Relaxed structures: ScAgP2S6

In ScAgP2S6, one Sc atom in 4 was replaced by Ca, La or Hf. All runs used one cell of 40 atoms, in which the atoms and the lattice relaxed.

Ca substituting for Sc in ScAgP2S6 (P-31c), 1 in 4, spin-polarized, relaxed in r2SCAN+D3(BJ) (VASP):
{"group": "P312", "cell": {"a": 6.177, "c": 25.753}, "sites": [["Ag", "1c", "1/3", "2/3", 0], ["Ag", "1d", "1/3", "2/3", 0.5], ["Ag", "2i", "2/3", "1/3", 0.2502], ["Ca", "1a", 0, 0, 0], ["P", "2h", "1/3", "2/3", 0.2089], ["P", "2h", "1/3", "2/3", 0.2945], ["P", "2i", "2/3", "1/3", 0.0437], ["P", "2i", "2/3", "1/3", 0.4572], ["S", "6l", 0.0309, 0.3409, 0.3161], ["S", "6l", 0.033, 0.3387, 0.8126], ["S", "6l", 0.34, 0.032, 0.5644], ["S", "6l", 0.3644, 0.0122, 0.0667], ["Sc", "1b", 0, 0, 0.5], ["Sc", "2g", 0, 0, 0.2522]]}

Ca substituting for Sc in ScAgP2S6 (P-31c), 1 in 4, spin-polarized, relaxed in PBE+D3(BJ) (VASP):
{"group": "P312", "cell": {"a": 6.145, "c": 25.398}, "sites": [["Ag", "1c", "1/3", "2/3", 0], ["Ag", "1d", "1/3", "2/3", 0.5], ["Ag", "2i", "2/3", "1/3", 0.2494], ["Ca", "1a", 0, 0, 0], ["P", "2h", "1/3", "2/3", 0.208], ["P", "2h", "1/3", "2/3", 0.2952], ["P", "2i", "2/3", "1/3", 0.0446], ["P", "2i", "2/3", "1/3", 0.4564], ["S", "6l", 0.0274, 0.3378, 0.3173], ["S", "6l", 0.0303, 0.3348, 0.8141], ["S", "6l", 0.3366, 0.0289, 0.5657], ["S", "6l", 0.3605, 0.0096, 0.0682], ["Sc", "1b", 0, 0, 0.5], ["Sc", "2g", 0, 0, 0.2522]]}

La substituting for Sc in ScAgP2S6 (P-31c), 1 in 4, relaxed in r2SCAN+D3(BJ) (VASP):
40
Lattice="6.2191 0 0 -3.1096 5.3859 0 0 0 25.7494" pbc="T T T"
S 0.856 1.847 1.481
S -1.949 3.72 1.481
S 1.076 5.213 1.481
P -0.006 3.593 2.032
Sc 6.213 0.003 3.109
Ag 3.104 1.798 3.16
P -0.006 3.593 4.235
S -0.842 1.829 4.778
S 1.941 3.751 4.778
S -1.116 5.2 4.778
S 1.25 2.309 8.029
S -1.746 3.148 8.029
S 0.479 5.323 8.029
P 3.104 1.798 8.56
La 6.213 0.003 9.173
Ag -0.006 3.593 10.725
P 3.104 1.798 10.798
S 1.894 0.296 11.407
S 5.009 1.501 11.407
S 2.408 3.597 11.407
S 0.839 1.841 14.483
S -1.946 3.738 14.483
S 1.09 5.201 14.483
P -0.006 3.593 15.041
Sc 6.213 0.003 16.135
Ag 3.104 1.798 16.093
P -0.006 3.593 17.239
S -0.862 1.841 17.783
S 1.94 3.728 17.783
S -1.095 5.211 17.783
S 4.197 0.185 20.858
S 1.16 1.657 20.858
S 3.954 3.552 20.858
P 3.104 1.798 21.408
Sc 6.213 0.003 22.506
Ag -0.006 3.593 22.491
P 3.104 1.798 23.608
S 2.012 0.183 24.156
S 5.048 1.66 24.156
S 2.251 3.551 24.156

La substituting for Sc in ScAgP2S6 (P-31c), 1 in 4, relaxed in PBE+D3(BJ) (VASP):
40
Lattice="6.1878 0 0 -3.0939 5.3588 0 0 0 25.3825" pbc="T T T"
S 0.865 1.822 1.426
S -1.959 3.698 1.426
S 1.077 5.206 1.426
P -0.006 3.575 1.984
Sc 6.182 0.003 3.058
Ag 3.088 1.789 3.139
P -0.006 3.575 4.197
S -0.84 1.798 4.746
S 1.951 3.742 4.746
S -1.128 5.186 4.746
S 1.223 2.305 7.888
S -1.72 3.146 7.888
S 0.48 5.274 7.888
P 3.088 1.789 8.419
La 6.182 0.003 9.046
Ag -0.006 3.575 10.523
P 3.088 1.789 10.666
S 1.872 0.278 11.281
S 5.005 1.492 11.281
S 2.387 3.598 11.281
S 0.842 1.813 14.241
S -1.956 3.722 14.241
S 1.096 5.191 14.241
P -0.006 3.575 14.805
Sc 6.182 0.003 15.905
Ag 3.088 1.789 15.862
P -0.006 3.575 17.013
S -0.866 1.814 17.563
S 1.95 3.711 17.563
S -1.101 5.201 17.563
S 4.188 0.168 20.525
S 1.135 1.647 20.525
S 3.942 3.552 20.525
P 3.088 1.789 21.081
Sc 6.182 0.003 22.185
Ag -0.006 3.575 22.17
P 3.088 1.789 23.291
S 1.99 0.166 23.846
S 5.042 1.649 23.846
S 2.232 3.551 23.846

Hf substituting for Sc in ScAgP2S6 (P-31c), 1 in 4, spin-polarized, relaxed in r2SCAN+D3(BJ) (VASP):
{"group": "P312", "cell": {"a": 6.156, "c": 25.558}, "sites": [["Ag", "1c", "1/3", "2/3", 0], ["Ag", "1d", "1/3", "2/3", 0.5], ["Ag", "2i", "2/3", "1/3", 0.2499], ["Hf", "1a", 0, 0, 0], ["P", "2h", "1/3", "2/3", 0.206], ["P", "2h", "1/3", "2/3", 0.2923], ["P", "2i", "2/3", "1/3", 0.0434], ["P", "2i", "2/3", "1/3", 0.4569], ["S", "6l", 0.0304, 0.3398, 0.8158], ["S", "6l", 0.0315, 0.3392, 0.3142], ["S", "6l", 0.3355, 0.0244, 0.0638], ["S", "6l", 0.3395, 0.0311, 0.565], ["Sc", "1b", 0, 0, 0.5], ["Sc", "2g", 0, 0, 0.2491]]}

Hf substituting for Sc in ScAgP2S6 (P-31c), 1 in 4, spin-polarized, relaxed in PBE+D3(BJ) (VASP) (doubtful):
{"group": "P312", "cell": {"a": 6.123, "c": 25.193}, "sites": [["Ag", "1c", "1/3", "2/3", 0], ["Ag", "1d", "1/3", "2/3", 0.5], ["Ag", "2i", "2/3", "1/3", 0.2501], ["Hf", "1a", 0, 0, 0], ["P", "2h", "1/3", "2/3", 0.2051], ["P", "2h", "1/3", "2/3", 0.2931], ["P", "2i", "2/3", "1/3", 0.0443], ["P", "2i", "2/3", "1/3", 0.456], ["S", "6l", 0.0272, 0.3364, 0.8173], ["S", "6l", 0.0284, 0.3357, 0.3156], ["S", "6l", 0.3327, 0.0191, 0.0654], ["S", "6l", 0.336, 0.0281, 0.5665], ["Sc", "1b", 0, 0, 0.5], ["Sc", "2g", 0, 0, 0.249]]}
